Computed properties of Pt2PdSe6 (P-31c)

This crystal was derived from Pt2PdSe6 (P-31m) by rearranging the Pd and Pt atoms into a pattern of space group P-31c.

We optimised the atoms and lattice with plane-wave r2SCAN+D3(BJ) in our DFT code, keeping the symmetry. We then ran the hybrid HSE06+D3(BJ) (our DFT code) and TPSS (VASP) on the result. For comparison we relaxed it with rVV10 (VASP).

Computing times, on virtual CPUs of a shared AMD EPYC server
Method | k-points | One run
r2SCAN+D3(BJ) (our DFT code) | 5×5×3 | 1.9 min on 1 CPU
r2SCAN+D3(BJ) (GPAW) | 5×5×3 | not given
rVV10 (VASP) | 5×5×3 | not given
OFR2 (VASP) | 5×5×3 | not given
TPSS (VASP) | 5×5×3 | not given
HSE06+D3(BJ) (our DFT code) | 5×5×3 | 2.1 min on 8 CPUs
One run is the wall time to compute the 18-atom cell from scratch, at fixed geometry with those k-points, plus any analysis of its bands, orbitals and charges, which differs between methods.

HSE06+D3(BJ) tends to make a metal's bands too wide and its moments too large, so a GGA is often nearer to measurement. The density of states is a broadened average over interpolated bands, and can be 20% or more from the value at the Fermi level itself. In r2SCAN+D3(BJ) another ordering, of space group P-31m, lies 3 meV/atom lower.

The crystal is trigonal (P-31c). Its primitive cell in POSCAR format:
Pt2PdSe6
1.0
3.2411 5.6138 0
3.2411 -5.6138 0
0 0 -10.096
Se Pd Pt
12 2 4
Direct
0.3376 0.0006 0.1278
0.3368 0.0015 0.6278
0.6704 0.0015 0.3722
0.6686 0.0006 0.8722
0.0022 0.3342 0.1278
0.0013 0.3324 0.6278
0.0013 0.6661 0.3722
0.0022 0.6652 0.8722
0.6686 0.6652 0.1278
0.6704 0.6661 0.6278
0.3368 0.3324 0.3722
0.3376 0.3342 0.8722
0.0028 0 0
0.3361 0.6667 0.5
0.0028 0 0.5
0.3361 0.6667 0
0.6695 0.3333 0
0.6695 0.3333 0.5

Property | r2SCAN+D3(BJ) | HSE06+D3(BJ) | rVV10 | TPSS
Formation energy (eV/atom) | −0.397 | n/a | −0.323 | n/a
Volume per atom (Å³) | 20.41 | n/a | 21.67 | n/a
Density of states within 0.4 eV of E_F (states/eV per atom) | 0.30 | 0.21 | 0.37 | 0.34

It has no band gap in r2SCAN+D3(BJ). It has none in HSE06+D3(BJ) either.